Relaxed structures: CuMnTe2

One point defect at a time was put into CuMnTe2: Cu-on-Mn antisite; Mn-on-Te antisite; Cu interstitial. The perfect cell has 32 atoms. Its lattice was held, and the atoms relaxed.

CuMnTe2 (P-4m2), spin-polarized, relaxed in PBEsol:
{"group": "P-4m2", "cell": {"a": 4.207, "c": 5.923}, "sites": [["Cu", "1a", 0, 0, 0], ["Mn", "1c", 0.5, 0.5, 0.5], ["Te", "2g", 0, 0.5, 0.7619]]}

A neutral Cu-on-Mn antisite in CuMnTe2 (P-4m2), 32-atom cell, spin-polarized, relaxed in r2SCAN:
{"group": "I-42m", "cell": {"a": 12.103, "c": 12.117}, "sites": [["Cu", "2b", 0, 0, 0.5], ["Cu", "16j", 0.0021, 0.2486, 0.2524], ["Mn", "2a", 0, 0, 0], ["Mn", "4c", 0, 0.5, 0], ["Mn", "8i", 0.2484, 0.2484, 0.4974], ["Te", "8i", 0.1202, 0.1202, 0.3726], ["Te", "8i", 0.1252, 0.1252, 0.8658], ["Te", "16j", 0.1254, 0.3741, 0.1333]]}

A neutral Cu-on-Mn antisite in CuMnTe2 (P-4m2), 32-atom cell, spin-polarized, relaxed in PBEsol:
{"group": "I-42m", "cell": {"a": 11.9, "c": 11.845}, "sites": [["Cu", "2b", 0, 0, 0.5], ["Cu", "16j", 0.0028, 0.249, 0.252], ["Mn", "2a", 0, 0, 0], ["Mn", "4c", 0, 0.5, 0], ["Mn", "8i", 0.2496, 0.2496, 0.4971], ["Te", "8i", 0.1229, 0.1229, 0.3749], ["Te", "8i", 0.1246, 0.1246, 0.8673], ["Te", "16j", 0.1253, 0.374, 0.6301]]}

A neutral Mn-on-Te antisite in CuMnTe2 (P-4m2), 32-atom cell, spin-polarized, relaxed in r2SCAN:
{"group": "Fmm2", "cell": {"a": 17.116, "b": 17.116, "c": 12.117}, "sites": [["Cu", "8c", 0, 0.073, 0.0415], ["Cu", "8c", 0, 0.1339, 0.6125], ["Cu", "16e", 0.25, 0.1242, 0.1246], ["Mn", "4a", 0, 0, 0.237], ["Mn", "8d", 0.0963, 0, 0.8881], ["Mn", "8d", 0.1406, 0, 0.3849], ["Mn", "16e", 0.123, 0.2499, 0.3687], ["Te", "4a", 0, 0, 0.4962], ["Te", "8b", 0.25, 0.25, 0.0047], ["Te", "8c", 0, 0.2288, 0.005], ["Te", "8d", 0.2321, 0, 0.0073], ["Te", "16e", 0.1199, 0.1186, 0.2377], ["Te", "16e", 0.1223, 0.1212, 0.7388]]}

A neutral Mn-on-Te antisite in CuMnTe2 (P-4m2), 32-atom cell, spin-polarized, relaxed in PBEsol:
{"group": "Fmm2", "cell": {"a": 16.829, "b": 16.829, "c": 11.845}, "sites": [["Cu", "8c", 0, 0.0746, 0.0556], ["Cu", "8c", 0, 0.1341, 0.6128], ["Cu", "16e", 0.2486, 0.1233, 0.6237], ["Mn", "4a", 0, 0, 0.2484], ["Mn", "8d", 0.0916, 0, 0.8966], ["Mn", "8d", 0.1386, 0, 0.3802], ["Mn", "16e", 0.123, 0.2479, 0.3656], ["Te", "4a", 0, 0, 0.4942], ["Te", "8b", 0.25, 0.25, 0.0016], ["Te", "8c", 0, 0.2299, 0.0028], ["Te", "8d", 0.2333, 0, 0.0008], ["Te", "16e", 0.1165, 0.1175, 0.2312], ["Te", "16e", 0.1221, 0.1198, 0.7436]]}

A neutral Cu interstitial in CuMnTe2 (P-4m2), 32-atom cell, spin-polarized, relaxed in r2SCAN:
{"group": "I-42m", "cell": {"a": 12.103, "c": 12.117}, "sites": [["Cu", "2b", 0, 0, 0.5], ["Cu", "4d", 0, 0.5, 0.25], ["Cu", "4e", 0, 0, 0.2615], ["Cu", "8i", 0.2456, 0.2456, 0.2551], ["Mn", "8f", 0, 0.2455, 0], ["Mn", "8g", 0, 0.2557, 0.5], ["Te", "8i", 0.1225, 0.1225, 0.137], ["Te", "8i", 0.1285, 0.1285, 0.629], ["Te", "16j", 0.122, 0.3731, 0.8667]]}

A neutral Cu interstitial in CuMnTe2 (P-4m2), 32-atom cell, spin-polarized, relaxed in PBEsol:
{"group": "I-42m", "cell": {"a": 11.9, "c": 11.845}, "sites": [["Cu", "2b", 0, 0, 0.5], ["Cu", "4d", 0, 0.5, 0.25], ["Cu", "4e", 0, 0, 0.2682], ["Cu", "8i", 0.2438, 0.2438, 0.2603], ["Mn", "8f", 0, 0.2437, 0], ["Mn", "8g", 0, 0.2505, 0.5], ["Te", "8i", 0.1215, 0.1215, 0.1374], ["Te", "8i", 0.1324, 0.1324, 0.6301], ["Te", "16j", 0.1213, 0.3749, 0.8714]]}
